Relaxed structures: PdSbSe

In PdSbSe, one Se atom in 8 was replaced by P, S or Br. All runs used one cell of 24 atoms, in which the atoms and the lattice relaxed.

P substituting for Se in PdSbSe (P213), 1 in 8, relaxed in PBEsol (VASP):
{"group": "R3", "cell": {"a": 8.839, "c": 21.994}, "sites": [["P", "3a", 0, 0, 0.186], ["Pd", "3a", 0, 0, 0.3784], ["Pd", "3a", 0, 0, 0.8779], ["Pd", "9b", 0.0026, 0.5068, 0.3735], ["Pd", "9b", 0.0168, 0.5139, 0.8734], ["Sb", "3a", 0, 0, 0.0683], ["Sb", "3a", 0, 0, 0.5605], ["Sb", "9b", 0.0003, 0.2484, 0.3121], ["Sb", "9b", 0.0061, 0.2535, 0.8122], ["Se", "3a", 0, 0, 0.6822], ["Se", "9b", 0.0054, 0.7523, 0.9385], ["Se", "9b", 0.0078, 0.753, 0.4392]]}

S substituting for Se in PdSbSe (P213), 1 in 8, relaxed in PBEsol (VASP):
{"group": "R3", "cell": {"a": 8.891, "c": 21.863}, "sites": [["Pd", "3a", 0, 0, 0.378], ["Pd", "3a", 0, 0, 0.8778], ["Pd", "9b", 0.0031, 0.5067, 0.3743], ["Pd", "9b", 0.0098, 0.5109, 0.8736], ["S", "3a", 0, 0, 0.1826], ["Sb", "3a", 0, 0, 0.0664], ["Sb", "3a", 0, 0, 0.5601], ["Sb", "9b", 0.0014, 0.2501, 0.3123], ["Sb", "9b", 0.0028, 0.2516, 0.8129], ["Se", "3a", 0, 0, 0.6831], ["Se", "9b", 0.0078, 0.754, 0.9388], ["Se", "9b", 0.0087, 0.7542, 0.4387]]}

Br substituting for Se in PdSbSe (P213), 1 in 8, relaxed in PBEsol (VASP):
{"group": "R3", "cell": {"a": 8.997, "c": 21.778}, "sites": [["Br", "3a", 0, 0, 0.1807], ["Pd", "3a", 0, 0, 0.378], ["Pd", "3a", 0, 0, 0.878], ["Pd", "9b", 0.0049, 0.507, 0.3749], ["Pd", "9b", 0.1634, 0.8266, 0.2083], ["Sb", "3a", 0, 0, 0.0509], ["Sb", "3a", 0, 0, 0.5636], ["Sb", "9b", 0.0021, 0.251, 0.3135], ["Sb", "9b", 0.0856, 0.416, 0.4799], ["Se", "3a", 0, 0, 0.686], ["Se", "9b", 0.0082, 0.7537, 0.4389], ["Se", "9b", 0.011, 0.7555, 0.9388]]}

Br substituting for Se in PdSbSe (P213), 1 in 8, relaxed in r2SCAN (VASP):
{"group": "R3", "cell": {"a": 9.109, "c": 22.066}, "sites": [["Br", "3a", 0, 0, 0.1802], ["Pd", "3a", 0, 0, 0.3758], ["Pd", "3a", 0, 0, 0.8756], ["Pd", "9b", 0.0013, 0.5009, 0.3753], ["Pd", "9b", 0.1694, 0.8281, 0.2091], ["Sb", "3a", 0, 0, 0.0545], ["Sb", "3a", 0, 0, 0.5659], ["Sb", "9b", 0.0849, 0.4151, 0.9793], ["Sb", "9b", 0.0881, 0.4131, 0.4791], ["Se", "3a", 0, 0, 0.6854], ["Se", "9b", 0.0099, 0.7545, 0.4392], ["Se", "9b", 0.013, 0.7571, 0.9388]]}
